TiNb5Mo6 (Immm)

The starting structure is a calculated one from the Alexandria database (agm006067848).

Method
The geometry is from r2SCAN (our DFT code, 500 eV cutoff) under symmetry constraints. Single-point runs followed with the hybrid HSE06 (our DFT code). Values from PBEsol (our DFT code) and the machine-learned potential PET-MAD-S 1.6 follow a separate relaxation.

Computing times, on virtual CPUs of a shared AMD EPYC server
Method | k-points | One run
r2SCAN (our DFT code) | 8×8×8 | 2.6 min on 1 CPU
r2SCAN (VASP) | 8×8×8 | not given
PBEsol (our DFT code) | 8×8×8 | 87 s on 1 CPU
r2SCAN (our DFT code, second run) | 8×8×8 | 90 s on 2 CPUs
HSE06 (our DFT code) | 8×8×8 | 61 s on 16 CPUs
HISS (our DFT code) | 8×8×8 | 2.2 min on 16 CPUs
PET-MAD-S 1.6 | n/a | under 1 s on 1 CPU
One run is the wall time to compute the 12-atom cell from scratch, at fixed geometry with those k-points, plus any analysis of its bands, orbitals and charges, which differs between methods.

HSE06 tends to make a metal's bands too wide and its moments too large, so a GGA is often nearer to measurement. The density of states is a broadened average over interpolated bands, and can be 20% or more from the value at the Fermi level itself.

Properties
Formation energy (eV/atom): r2SCAN gives −0.117, PBEsol gives −0.119, PET-MAD-S 1.6 gives −0.099
Volume per atom (Å³): r2SCAN gives 16.51, PBEsol gives 16.13, PET-MAD-S 1.6 gives 16.75
Bulk modulus (GPa): PBEsol gives 224, PET-MAD-S 1.6 gives 149
Density of states within 0.4 eV of E_F (states/eV per atom): r2SCAN gives 0.86, HSE06 gives 0.75, PBEsol gives 0.85
Shear modulus (GPa): PBEsol gives 70, PET-MAD-S 1.6 gives 55
Debye temperature from elasticity (K): PBEsol gives 362, PET-MAD-S 1.6 gives 322
Highest phonon at Γ (cm⁻¹): PBEsol gives 274, PET-MAD-S 1.6 gives 239

It has no band gap in r2SCAN, and the states at the Fermi level are mainly Mo d and Nb d. It has none in HSE06 or HISS either.

Stability
At 0 K, PBEsol finds no imaginary vibration at the zone centre.

Structure
Orthorhombic, Immm (No. 71), with a = 4.536 Å, b = 6.419 Å, c = 13.612 Å
Ti 2a (0, 0, 0)
Nb 2d (0, 1/2, 0), 4i (0, 0, 0.3332), 4j (1/2, 0, 0.1647)
Mo 4h (0, 0.249, 1/2), 8l (0, 0.250, 0.1668)